Relaxed structures: KScO2

Biaxial strain was applied to KScO2 in the (0001) plane. Positive strain is tensile. Indices refer to the conventional cell of the ordered crystal (R-3m). The atoms and the rest of the lattice relaxed, so that the only stress is the imposed one.

KScO2 (R-3m), relaxed in PBE (VASP):
{"group": "R-3m", "cell": {"a": 3.248, "c": 18.477}, "sites": [["K", "3b", 0, 0, 0.5], ["O", "6c", 0, 0, 0.2741], ["Sc", "3a", 0, 0, 0]]}

KScO2 (R-3m), -1.6% biaxial strain in the (0001) plane, relaxed in PBE (VASP):
{"group": "R-3m", "cell": {"a": 3.196, "c": 18.59}, "sites": [["K", "3b", 0, 0, 0.5], ["O", "6c", 0, 0, 0.2737], ["Sc", "3a", 0, 0, 0]]}

KScO2 (R-3m), -0.8% biaxial strain in the (0001) plane, relaxed in PBE (VASP):
{"group": "R-3m", "cell": {"a": 3.222, "c": 18.533}, "sites": [["K", "3b", 0, 0, 0.5], ["O", "6c", 0, 0, 0.2739], ["Sc", "3a", 0, 0, 0]]}

KScO2 (R-3m), +0.8% biaxial strain in the (0001) plane, relaxed in PBE (VASP):
{"group": "R-3m", "cell": {"a": 3.274, "c": 18.42}, "sites": [["K", "3b", 0, 0, 0.5], ["O", "6c", 0, 0, 0.2744], ["Sc", "3a", 0, 0, 0]]}

KScO2 (R-3m), +1.6% biaxial strain in the (0001) plane, relaxed in PBE (VASP):
{"group": "R-3m", "cell": {"a": 3.3, "c": 18.364}, "sites": [["K", "3b", 0, 0, 0.5], ["O", "6c", 0, 0, 0.2746], ["Sc", "3a", 0, 0, 0]]}

KScO2 (R-3m), +1.6% biaxial strain in the (0001) plane, other dimensions held, relaxed in PBE (VASP):
{"group": "R-3m", "cell": {"a": 3.3, "c": 18.477}, "sites": [["K", "3b", 0, 0, 0.5], ["O", "6c", 0, 0, 0.2748], ["Sc", "3a", 0, 0, 0]]}
